Relaxed structures: BeHg3S4

In BeHg3S4, a fraction x of the Be atoms was replaced by Mg. Every composition used one cell of 16 atoms with 2 of these sites, and the atoms and the lattice relaxed.

MgBeHg6S8 (F-43m), relaxed in PBEsol (VASP):
{"group": "F-43m", "cell": {"a": 11.44}, "sites": [["Be", "4b", 0, 0, 0.5], ["Hg", "24g", 0.0028, 0.25, 0.75], ["Mg", "4a", 0, 0, 0], ["S", "16e", 0.1103, 0.1103, 0.6103], ["S", "16e", 0.1212, 0.1212, 0.1212]]}

MgBeHg6S8 (F-43m), relaxed in r2SCAN (VASP):
{"group": "F-43m", "cell": {"a": 11.522}, "sites": [["Be", "4b", 0, 0, 0.5], ["Hg", "24g", 0.0026, 0.25, 0.75], ["Mg", "4a", 0, 0, 0], ["S", "16e", 0.11, 0.11, 0.61], ["S", "16e", 0.1205, 0.1205, 0.1205]]}

MgHg3S4 (P-43m), relaxed in PBEsol (VASP):
{"group": "P-43m", "cell": {"a": 5.826}, "sites": [["Hg", "3c", 0, 0.5, 0.5], ["Mg", "1a", 0, 0, 0], ["S", "4e", 0.2433, 0.2433, 0.2433]]}
